Relaxed structures: Li3Pb

One point defect at a time was put into Li3Pb: Pb vacancy; Li-on-Pb antisite; H interstitial. The perfect cell has 32 atoms. Its lattice was held, and the atoms relaxed.

A neutral Pb vacancy in Li3Pb (Fm-3m), 32-atom cell, relaxed in PBEsol (VASP):
{"group": "Fm-3m", "cell": {"a": 13.218}, "sites": [["Li", "8c", 0.25, 0.25, 0.25], ["Li", "24e", 0, 0, 0.2657], ["Li", "32f", 0.1263, 0.1263, 0.1263], ["Li", "32f", 0.1272, 0.1272, 0.3728], ["Pb", "4b", 0, 0, 0.5], ["Pb", "24d", 0, 0.25, 0.25]]}

A neutral Pb vacancy in Li3Pb (Fm-3m), 32-atom cell, relaxed in PBE (CP2K):
{"group": "Fm-3m", "cell": {"a": 13.462}, "sites": [["Li", "8c", 0.25, 0.25, 0.25], ["Li", "24e", 0, 0, 0.2656], ["Li", "32f", 0.1265, 0.1265, 0.1265], ["Li", "32f", 0.1272, 0.1272, 0.3728], ["Pb", "4b", 0, 0, 0.5], ["Pb", "24d", 0, 0.25, 0.25]]}

A neutral Li-on-Pb antisite in Li3Pb (Fm-3m), 32-atom cell, relaxed in PBEsol (VASP):
{"group": "Fm-3m", "cell": {"a": 13.218}, "sites": [["Li", "4a", 0, 0, 0], ["Li", "8c", 0.25, 0.25, 0.25], ["Li", "24e", 0, 0, 0.2588], ["Li", "32f", 0.1266, 0.1266, 0.3734], ["Li", "32f", 0.1294, 0.1294, 0.1294], ["Pb", "4b", 0, 0, 0.5], ["Pb", "24d", 0, 0.25, 0.25]]}

A neutral Li-on-Pb antisite in Li3Pb (Fm-3m), 32-atom cell, relaxed in PBE (CP2K):
{"group": "Fm-3m", "cell": {"a": 13.462}, "sites": [["Li", "4a", 0, 0, 0], ["Li", "8c", 0.25, 0.25, 0.25], ["Li", "24e", 0, 0, 0.2581], ["Li", "32f", 0.1265, 0.1265, 0.3735], ["Li", "32f", 0.1288, 0.1288, 0.1288], ["Pb", "4b", 0, 0, 0.5], ["Pb", "24d", 0, 0.25, 0.25]]}

A neutral H interstitial in Li3Pb (Fm-3m), 32-atom cell, relaxed in PBEsol (VASP):
33
Lattice="0 6.6089 6.6089 6.6089 0 6.6089 6.6089 6.6089 0" pbc="T T T"
Pb 3.323 3.304 0.019
Li 4.96 5.002 1.631
Li 1.66 1.638 1.653
Pb -0.001 3.304 3.304
Li 3.237 3.304 3.287
Pb 3.304 6.619 3.315
Li 6.6 6.618 3.331
Pb 9.913 6.599 3.315
H 4.942 3.304 4.095
Li 4.906 1.69 4.968
Li 4.906 4.919 4.968
Li 1.639 4.969 4.973
Li 8.283 4.957 4.973
Li 8.248 8.249 4.973
Li 4.963 8.26 4.97
Pb 6.596 0.045 6.58
Li 3.316 6.617 6.59
Pb 6.596 6.564 6.58
Li 9.925 6.601 6.59
Li 6.595 9.913 6.62
Li 6.639 3.304 6.66
Pb 9.837 9.913 6.688
Li 4.96 8.216 8.24
Li 8.248 8.152 8.231
Li 8.248 11.675 8.231
Li 4.954 4.965 8.255
Li 8.269 4.971 8.261
Li 11.563 8.253 8.255
Pb 6.74 9.913 9.827
Li 6.6 6.6 9.94
Li 10.006 9.913 9.915
Li 8.283 8.261 11.582
Li 11.572 11.567 11.579

A neutral H interstitial in Li3Pb (Fm-3m), 32-atom cell, relaxed in PBE (CP2K):
33
Lattice="0 6.731 6.731 6.731 0 6.731 6.731 6.731 0" pbc="T T T"
Pb 3.387 3.366 0.023
Li 1.693 1.664 1.685
Li 5.057 5.1 1.655
Li 3.304 3.366 3.345
Pb 0.005 3.366 3.366
Pb 3.369 6.741 3.381
Li 6.717 6.738 3.4
Pb 10.1 6.721 3.381
H 5.004 3.366 4.17
Li 4.988 1.745 5.06
Li 4.988 4.986 5.06
Li 8.436 5.042 5.062
Li 1.669 5.062 5.067
Li 5.058 8.417 5.063
Li 8.4 8.4 5.067
Pb 6.713 0.057 6.692
Li 3.383 6.741 6.704
Pb 6.713 6.674 6.692
Li 10.114 6.721 6.704
Li 6.72 10.097 6.745
Li 6.772 3.366 6.795
Pb 10.001 10.097 6.835
Li 5.048 5.057 8.408
Li 8.424 5.067 8.416
Li 8.399 8.277 8.379
Li 5.057 8.362 8.386
Li 11.779 8.406 8.408
Li 8.399 11.916 8.379
Pb 6.87 10.097 9.997
Li 6.717 6.724 10.131
Li 10.199 10.097 10.094
Li 8.436 8.42 11.793
Li 11.789 11.776 11.794
